Computed properties of ZnCd3S2Te2 (Fmm2)

This crystal was built from MgCd3S2Se2 (Fmm2; itself made from CdSe by substitution) by replacing Se by Te, then replacing Mg by Zn.

Our DFT code relaxed the cell in r2SCAN, with our DFT code's soft PAW datasets, plane waves to 500 eV, Gaussian smearing of 0.02 eV. That geometry also served for the hybrid HSE06 (VASP) and the hybrid HISS+SOC (our DFT code). A copy was also relaxed with PBEsol (our DFT code).

Computing times, on virtual CPUs of a shared AMD EPYC server
Method | k-points | One run
r2SCAN (our DFT code) | 5×5×5 | 93 s on 1 CPU
PBEsol (our DFT code) | 5×5×5 | 59 s on 1 CPU
mBJ (VASP) | 5×5×5 | not given
HISS+SOC (our DFT code) | 3×3×3 | 3.1 min on 4 CPUs
HSE06 (VASP) | 3×3×3 | not given
One run is the wall time to compute the 8-atom cell from scratch, at fixed geometry with those k-points, plus any analysis of its bands, orbitals and charges, which differs between methods.

The formation energy's elemental references include the S8 molecule. HISS is a doubly range-separated hybrid on PBE, with exact exchange only at middle range.

Orthorhombic, Fmm2 (No. 42), with a = 8.596 Å, b = 8.722 Å, c = 12.096 Å
Zn 4a (0, 0, 0.2679)
S 8d (0.236, 0, 0.3701)
Te 8c (0, 0.236, 0.1316)
Cd 8b (1/4, 1/4, 0.4839), 4a (0, 0, 0.7609)

Zn has 2 S at 2.37 and 2 Te at 2.63 Å; Cd has 2 S at 2.58 to 2.63 and 2 Te at 2.79 to 2.80 Å.

At 0 K, r2SCAN finds no imaginary vibration at the zone centre.

Property | Method and value
Band gap (eV) | r2SCAN gives 0.97, HSE06 gives 1.40, PBEsol gives 0.48, HISS+SOC gives 1.54
Formation energy (eV/atom) | r2SCAN gives −0.668, PBEsol gives −0.493
Volume per atom (Å³) | r2SCAN gives 28.34, PBEsol gives 27.57
Bulk modulus (GPa) | PBEsol gives 52
Harmonic-mean electron mass (m_e) | r2SCAN gives 0.120, PBEsol gives 0.074
Harmonic-mean hole mass (m_e) | r2SCAN gives 0.27, PBEsol gives 0.17
Shear modulus (GPa) | PBEsol gives 18
Debye temperature from elasticity (K) | PBEsol gives 199
Highest TO phonon at Γ (cm⁻¹) | r2SCAN gives 266, PBEsol gives 268

In r2SCAN the gap is direct; the valence edge is mainly Te p.